Relaxed structures: Sr3PdP4

In Sr3PdP4, one Sr atom in 12 (8-fold site) was replaced by Na, Ca or Ba. All runs used one cell of 32 atoms, in which the atoms and the lattice relaxed.

Sr3PdP4 (Immm), relaxed in r2SCAN+SOC:
{"group": "Immm", "cell": {"a": 4.678, "b": 5.509, "c": 15.262}, "sites": [["P", "8l", 0, 0.2965, 0.382], ["Pd", "2c", 0, 0, 0.5], ["Sr", "2a", 0, 0, 0], ["Sr", "4j", 0, 0.5, 0.1901]]}

Na substituting for Sr (8-fold site) in Sr3PdP4 (Immm), 1 in 12, relaxed in r2SCAN:
{"group": "Fmmm", "cell": {"a": 9.398, "b": 10.991, "c": 30.284}, "sites": [["Na", "4a", 0, 0, 0], ["P", "16m", 0, 0.1473, 0.1907], ["P", "16m", 0, 0.1493, 0.3096], ["P", "32p", 0.2469, 0.1006, 0.4417], ["Pd", "8e", 0.25, 0.25, 0], ["Pd", "8i", 0, 0, 0.2503], ["Sr", "4b", 0, 0, 0.5], ["Sr", "8f", 0.25, 0.25, 0.25], ["Sr", "16m", 0, 0.245, 0.093], ["Sr", "16n", 0.2482, 0, 0.3456]]}

Na substituting for Sr (8-fold site) in Sr3PdP4 (Immm), 1 in 12, relaxed in PBEsol:
{"group": "Fmmm", "cell": {"a": 9.3, "b": 10.854, "c": 29.954}, "sites": [["Na", "4a", 0, 0, 0], ["P", "16m", 0, 0.1459, 0.1907], ["P", "16m", 0, 0.1487, 0.3097], ["P", "32p", 0.2457, 0.1017, 0.4414], ["Pd", "8e", 0.25, 0.25, 0], ["Pd", "8i", 0, 0, 0.2505], ["Sr", "4b", 0, 0, 0.5], ["Sr", "8f", 0.25, 0.25, 0.25], ["Sr", "16m", 0, 0.2443, 0.0935], ["Sr", "16n", 0.2479, 0, 0.3454]]}

Na substituting for Sr (8-fold site) in Sr3PdP4 (Immm), 1 in 12, relaxed in r2SCAN+SOC:
{"group": "Fmmm", "cell": {"a": 9.397, "b": 10.99, "c": 30.285}, "sites": [["Na", "4a", 0, 0, 0], ["P", "16m", 0, 0.1473, 0.1907], ["P", "16m", 0, 0.1493, 0.3096], ["P", "32p", 0.2468, 0.1006, 0.4417], ["Pd", "8e", 0.25, 0.25, 0], ["Pd", "8i", 0, 0, 0.2503], ["Sr", "4b", 0, 0, 0.5], ["Sr", "8f", 0.25, 0.25, 0.25], ["Sr", "16m", 0, 0.2449, 0.093], ["Sr", "16n", 0.2482, 0, 0.3456]]}

Ca substituting for Sr (8-fold site) in Sr3PdP4 (Immm), 1 in 12, relaxed in r2SCAN:
{"group": "Fmmm", "cell": {"a": 9.278, "b": 11.053, "c": 30.43}, "sites": [["Ca", "4a", 0, 0, 0], ["P", "16m", 0, 0.1481, 0.3092], ["P", "16m", 0, 0.149, 0.1908], ["P", "32p", 0.2451, 0.1009, 0.0582], ["Pd", "8e", 0.25, 0.25, 0], ["Pd", "8i", 0, 0, 0.2499], ["Sr", "4b", 0, 0, 0.5], ["Sr", "8f", 0.25, 0.25, 0.25], ["Sr", "16m", 0, 0.2487, 0.4056], ["Sr", "16n", 0.249, 0, 0.1547]]}

Ca substituting for Sr (8-fold site) in Sr3PdP4 (Immm), 1 in 12, relaxed in PBEsol:
{"group": "Fmmm", "cell": {"a": 9.163, "b": 10.919, "c": 30.077}, "sites": [["Ca", "4a", 0, 0, 0], ["P", "16m", 0, 0.1471, 0.3091], ["P", "16m", 0, 0.1483, 0.1908], ["P", "32p", 0.245, 0.1017, 0.0583], ["Pd", "8e", 0.25, 0.25, 0], ["Pd", "8i", 0, 0, 0.2499], ["Sr", "4b", 0, 0, 0.5], ["Sr", "8f", 0.25, 0.25, 0.25], ["Sr", "16m", 0, 0.2483, 0.4055], ["Sr", "16n", 0.2489, 0, 0.1547]]}

Ca substituting for Sr (8-fold site) in Sr3PdP4 (Immm), 1 in 12, relaxed in r2SCAN+SOC:
{"group": "Fmmm", "cell": {"a": 9.279, "b": 11.051, "c": 30.432}, "sites": [["Ca", "4a", 0, 0, 0], ["P", "16m", 0, 0.148, 0.3092], ["P", "16m", 0, 0.149, 0.1908], ["P", "32p", 0.245, 0.1009, 0.0582], ["Pd", "8e", 0.25, 0.25, 0], ["Pd", "8i", 0, 0, 0.2499], ["Sr", "4b", 0, 0, 0.5], ["Sr", "8f", 0.25, 0.25, 0.25], ["Sr", "16m", 0, 0.2486, 0.4056], ["Sr", "16n", 0.249, 0, 0.1547]]}

Ba substituting for Sr (8-fold site) in Sr3PdP4 (Immm), 1 in 12, relaxed in r2SCAN:
{"group": "Fmmm", "cell": {"a": 9.46, "b": 10.984, "c": 30.585}, "sites": [["Ba", "4a", 0, 0, 0], ["P", "16m", 0, 0.1473, 0.1912], ["P", "16m", 0, 0.1486, 0.3088], ["P", "32p", 0.2443, 0.1025, 0.4402], ["Pd", "8e", 0.25, 0.25, 0], ["Pd", "8i", 0, 0, 0.2501], ["Sr", "4b", 0, 0, 0.5], ["Sr", "8f", 0.25, 0.25, 0.25], ["Sr", "16m", 0, 0.2481, 0.0956], ["Sr", "16n", 0.2486, 0, 0.3448]]}

Ba substituting for Sr (8-fold site) in Sr3PdP4 (Immm), 1 in 12, relaxed in PBEsol:
{"group": "Fmmm", "cell": {"a": 9.349, "b": 10.834, "c": 30.225}, "sites": [["Ba", "4a", 0, 0, 0], ["P", "16m", 0, 0.1463, 0.1911], ["P", "16m", 0, 0.1477, 0.309], ["P", "32p", 0.2446, 0.1034, 0.4403], ["Pd", "8e", 0.25, 0.25, 0], ["Pd", "8i", 0, 0, 0.2502], ["Sr", "4b", 0, 0, 0.5], ["Sr", "8f", 0.25, 0.25, 0.25], ["Sr", "16m", 0, 0.2478, 0.0956], ["Sr", "16n", 0.2486, 0, 0.3449]]}

Ba substituting for Sr (8-fold site) in Sr3PdP4 (Immm), 1 in 12, relaxed in r2SCAN+SOC:
{"group": "Fmmm", "cell": {"a": 9.461, "b": 10.982, "c": 30.585}, "sites": [["Ba", "4a", 0, 0, 0], ["P", "16m", 0, 0.1473, 0.1912], ["P", "16m", 0, 0.1486, 0.3089], ["P", "32p", 0.2443, 0.1025, 0.4402], ["Pd", "8e", 0.25, 0.25, 0], ["Pd", "8i", 0, 0, 0.2501], ["Sr", "4b", 0, 0, 0.5], ["Sr", "8f", 0.25, 0.25, 0.25], ["Sr", "16m", 0, 0.248, 0.0956], ["Sr", "16n", 0.2486, 0, 0.3448]]}
